Relaxed structures: BaFe2As2

In BaFe2As2, one As atom in 10 was replaced by P or Zn. All runs used one cell of 25 atoms, in which the atoms and the lattice relaxed.

P substituting for As in BaFe2As2 (I4/mmm), 1 in 10, relaxed in PBEsol (VASP):
{"group": "I4", "cell": {"a": 8.731, "c": 12.362}, "sites": [["As", "2a", 0, 0, 0.7465], ["As", "8c", 0.0995, 0.7003, 0.2459], ["As", "8c", 0.1005, 0.7, 0.5534], ["Ba", "2a", 0, 0, 0.3996], ["Ba", "8c", 0.0989, 0.7029, 0.9011], ["Fe", "4b", 0, 0.5, 0.1495], ["Fe", "8c", 0.0983, 0.1962, 0.1475], ["Fe", "8c", 0.1, 0.2005, 0.6498], ["P", "2a", 0, 0, 0.0643]]}
